Relaxed structures: Pt2CoNiAl6

Biaxial strain was applied to Pt2CoNiAl6 in the (001) plane. Positive strain is tensile. Indices refer to the conventional cell of the ordered crystal (Pm). The atoms and the rest of the lattice relaxed, so that the only stress is the imposed one.

Pt2CoNiAl6 (Pm), +1.5% biaxial strain in the (001) plane, relaxed in r2SCAN (VASP):
{"group": "Pm", "cell": {"a": 5.13, "b": 4.157, "c": 7.024, "beta": 90.0}, "sites": [["Al", "1a", 0.003, 0, 0.7358], ["Al", "1a", 0.3507, 0, 0.0981], ["Al", "1a", 0.6443, 0, 0.4305], ["Al", "1b", 0.0118, 0.5, 0.2637], ["Al", "1b", 0.3493, 0.5, 0.5669], ["Al", "1b", 0.6478, 0.5, 0.9065], ["Co", "1a", 0.1466, 0, 0.4172], ["Ni", "1b", 0.8481, 0.5, 0.5824], ["Pt", "1a", 0.8348, 0, 0.0861], ["Pt", "1b", 0.1638, 0.5, 0.9127]]}

Pt2CoNiAl6 (Pm), +1.5% biaxial strain in the (001) plane, relaxed in PBEsol (VASP):
{"group": "Pm", "cell": {"a": 5.127, "b": 4.156, "c": 7.015, "beta": 90.01}, "sites": [["Al", "1a", 0.3558, 0, 0.5691], ["Al", "1a", 0.6485, 0, 0.9022], ["Al", "1a", 0.9952, 0, 0.2641], ["Al", "1b", 0.3532, 0.5, 0.0932], ["Al", "1b", 0.6502, 0.5, 0.4336], ["Al", "1b", 0.9905, 0.5, 0.7364], ["Co", "1a", 0.8537, 0, 0.5832], ["Ni", "1b", 0.1513, 0.5, 0.417], ["Pt", "1a", 0.1632, 0, 0.914], ["Pt", "1b", 0.8383, 0.5, 0.0871]]}

Pt2CoNiAl6 (Pm), +3% biaxial strain in the (001) plane, relaxed in r2SCAN (VASP):
{"group": "Pm", "cell": {"a": 5.206, "b": 4.219, "c": 6.952, "beta": 90.16}, "sites": [["Al", "1a", 0.3556, 0, 0.5681], ["Al", "1a", 0.6493, 0, 0.9042], ["Al", "1a", 0.996, 0, 0.2633], ["Al", "1b", 0.3524, 0.5, 0.0911], ["Al", "1b", 0.6507, 0.5, 0.4346], ["Al", "1b", 0.9892, 0.5, 0.7371], ["Co", "1a", 0.853, 0, 0.5834], ["Ni", "1b", 0.1523, 0.5, 0.4168], ["Pt", "1a", 0.1664, 0, 0.9144], ["Pt", "1b", 0.8352, 0.5, 0.087]]}

Pt2CoNiAl6 (Pm), +3% biaxial strain in the (001) plane, relaxed in PBEsol (VASP):
{"group": "Pm", "cell": {"a": 5.203, "b": 4.218, "c": 6.94, "beta": 90.19}, "sites": [["Al", "1a", 0.3557, 0, 0.5675], ["Al", "1a", 0.6485, 0, 0.9046], ["Al", "1a", 0.9941, 0, 0.2633], ["Al", "1b", 0.3533, 0.5, 0.0908], ["Al", "1b", 0.6501, 0.5, 0.4353], ["Al", "1b", 0.9916, 0.5, 0.7371], ["Co", "1a", 0.8532, 0, 0.584], ["Ni", "1b", 0.1517, 0.5, 0.4162], ["Pt", "1a", 0.1644, 0, 0.9145], ["Pt", "1b", 0.8373, 0.5, 0.0869]]}

Pt2CoNiAl6 (Pm), +4.5% biaxial strain in the (001) plane, relaxed in r2SCAN (VASP):
{"group": "Pm", "cell": {"a": 5.282, "b": 4.28, "c": 6.883, "beta": 90.34}, "sites": [["Al", "1a", 0.3556, 0, 0.5666], ["Al", "1a", 0.6492, 0, 0.9064], ["Al", "1a", 0.9949, 0, 0.2625], ["Al", "1b", 0.3525, 0.5, 0.0889], ["Al", "1b", 0.6507, 0.5, 0.4361], ["Al", "1b", 0.9901, 0.5, 0.7378], ["Co", "1a", 0.8524, 0, 0.5842], ["Ni", "1b", 0.1527, 0.5, 0.416], ["Pt", "1a", 0.1679, 0, 0.9148], ["Pt", "1b", 0.834, 0.5, 0.0868]]}

Pt2CoNiAl6 (Pm), +4.5% biaxial strain in the (001) plane, relaxed in PBEsol (VASP):
{"group": "Pm", "cell": {"a": 5.279, "b": 4.279, "c": 6.869, "beta": 90.39}, "sites": [["Al", "1a", 0.3559, 0, 0.5658], ["Al", "1a", 0.6483, 0, 0.9069], ["Al", "1a", 0.9931, 0, 0.2625], ["Al", "1b", 0.3534, 0.5, 0.0885], ["Al", "1b", 0.65, 0.5, 0.4369], ["Al", "1b", 0.9928, 0.5, 0.7377], ["Co", "1a", 0.8524, 0, 0.5849], ["Ni", "1b", 0.1522, 0.5, 0.4152], ["Pt", "1a", 0.1658, 0, 0.9147], ["Pt", "1b", 0.836, 0.5, 0.0869]]}

Pt2CoNiAl6 (Pm), +4.5% biaxial strain in the (001) plane, other dimensions held, relaxed in r2SCAN (VASP):
{"group": "Pm", "cell": {"a": 5.282, "b": 4.28, "c": 7.102, "beta": 90.11}, "sites": [["Al", "1a", 0.3511, 0, 0.9096], ["Al", "1a", 0.6533, 0, 0.5669], ["Al", "1a", 0.9881, 0, 0.2622], ["Al", "1b", 0.3537, 0.5, 0.4299], ["Al", "1b", 0.6507, 0.5, 0.0957], ["Al", "1b", 0.9958, 0.5, 0.7374], ["Co", "1b", 0.8548, 0.5, 0.4165], ["Ni", "1a", 0.1507, 0, 0.5831], ["Pt", "1a", 0.8348, 0, 0.913], ["Pt", "1b", 0.1669, 0.5, 0.0857]]}

Pt2CoNiAl6 (Pm), +4.5% biaxial strain in the (001) plane, other dimensions held, relaxed in PBEsol (VASP):
{"group": "Pm", "cell": {"a": 5.279, "b": 4.279, "c": 7.095, "beta": 90.11}, "sites": [["Al", "1a", 0.3519, 0, 0.9097], ["Al", "1a", 0.6528, 0, 0.5663], ["Al", "1a", 0.9906, 0, 0.2621], ["Al", "1b", 0.3538, 0.5, 0.4304], ["Al", "1b", 0.65, 0.5, 0.0955], ["Al", "1b", 0.9939, 0.5, 0.7375], ["Co", "1b", 0.8552, 0.5, 0.416], ["Ni", "1a", 0.15, 0, 0.5838], ["Pt", "1a", 0.8371, 0, 0.913], ["Pt", "1b", 0.1647, 0.5, 0.0857]]}
